Relaxed structures: Hf2InC

The amount of Sn in strained Hf2InC was varied, by putting it in place of one In atom in cells of 32 and 16 atoms. In each cell the atoms and the lattice normal to the strained plane relaxed.

Hf2InC (P63/mmc), under +1.5% of biaxial strain in the (0001) plane (on the ordered crystal's own axes), relaxed in PBE (GPAW):
{"group": "P6_3/mmc", "cell": {"a": 3.374, "c": 14.766}, "sites": [["C", "2a", 0, 0, 0], ["Hf", "4f", "1/3", "2/3", 0.082], ["In", "2d", "1/3", "2/3", 0.75]]}

Sn substituting for In in Hf2InC (P63/mmc), under +1.5% of biaxial strain in the (0001) plane (on the ordered crystal's own axes), 12.5% Sn, relaxed in PBE (GPAW):
{"group": "P-6m2", "cell": {"a": 6.748, "c": 14.727}, "sites": [["C", "2i", "2/3", "1/3", 0.2498], ["C", "6n", 0.1665, 0.3329, 0.2494], ["Hf", "2g", 0, 0, 0.3314], ["Hf", "2h", "1/3", "2/3", 0.1677], ["Hf", "6n", 0.3346, 0.1673, 0.1672], ["Hf", "6n", 0.5, 0, 0.3317], ["In", "1d", "1/3", "2/3", 0.5], ["In", "3j", 0.0018, 0.5009, 0], ["In", "3k", 0.3333, 0.1666, 0.5], ["Sn", "1a", 0, 0, 0]]}

Sn substituting for In in Hf2InC (P63/mmc), under +1.5% of biaxial strain in the (0001) plane (on the ordered crystal's own axes), 25% Sn, relaxed in PBE (GPAW):
16
Lattice="-1.6871 2.9221 0 -1.6871 -2.9221 0 0 0 29.3303" pbc="T T T"
C 0 0 0.054
Hf -1.687 -0.974 1.274
Sn -1.687 0.974 3.666
Hf -1.687 -0.974 6.058
C 0 0 7.279
Hf -1.687 0.974 8.484
In -1.687 -0.974 10.957
Hf -1.687 0.974 13.431
C 0 0 14.643
Hf -1.687 -0.974 15.856
In -1.687 0.974 18.331
Hf -1.687 -0.974 20.807
C 0 0 22.02
Hf -1.687 0.974 23.232
In -1.687 -0.974 25.705
Hf -1.687 0.974 28.179
